Relaxed structures: Sr2Cu3O5

Biaxial strain was applied to Sr2Cu3O5 in the (100) plane. Positive strain is tensile. Indices refer to the conventional cell of the ordered crystal (Immm). The atoms and the rest of the lattice relaxed, so that the only stress is the imposed one.

Sr2Cu3O5 (Immm), -1% biaxial strain in the (100) plane, relaxed in PBEsol (VASP):
{"group": "Immm", "cell": {"a": 3.442, "b": 3.875, "c": 18.17}, "sites": [["Cu", "2a", 0, 0, 0], ["Cu", "4i", 0, 0, 0.2132], ["O", "2d", 0, 0.5, 0], ["O", "4i", 0, 0, 0.1044], ["O", "4j", 0, 0.5, 0.221], ["Sr", "4i", 0, 0, 0.3936]]}

Sr2Cu3O5 (Immm), -2% biaxial strain in the (100) plane, relaxed in PBEsol (VASP):
{"group": "Immm", "cell": {"a": 3.477, "b": 3.836, "c": 17.986}, "sites": [["Cu", "2a", 0, 0, 0], ["Cu", "4i", 0, 0, 0.2139], ["O", "2d", 0, 0.5, 0], ["O", "4i", 0, 0, 0.1047], ["O", "4j", 0, 0.5, 0.222], ["Sr", "4i", 0, 0, 0.3932]]}

Sr2Cu3O5 (Immm), -3% biaxial strain in the (100) plane, relaxed in PBEsol (VASP):
{"group": "Immm", "cell": {"a": 3.515, "b": 3.797, "c": 17.802}, "sites": [["Cu", "2a", 0, 0, 0], ["Cu", "4i", 0, 0, 0.2147], ["O", "2d", 0, 0.5, 0], ["O", "4i", 0, 0, 0.105], ["O", "4j", 0, 0.5, 0.2234], ["Sr", "4i", 0, 0, 0.3927]]}

Sr2Cu3O5 (Immm), -3% biaxial strain in the (100) plane, other dimensions held, relaxed in PBEsol (VASP):
{"group": "Immm", "cell": {"a": 3.41, "b": 3.797, "c": 17.802}, "sites": [["Cu", "2a", 0, 0, 0], ["Cu", "4i", 0, 0, 0.2135], ["O", "2d", 0, 0.5, 0], ["O", "4i", 0, 0, 0.1048], ["O", "4j", 0, 0.5, 0.2204], ["Sr", "4i", 0, 0, 0.393]]}
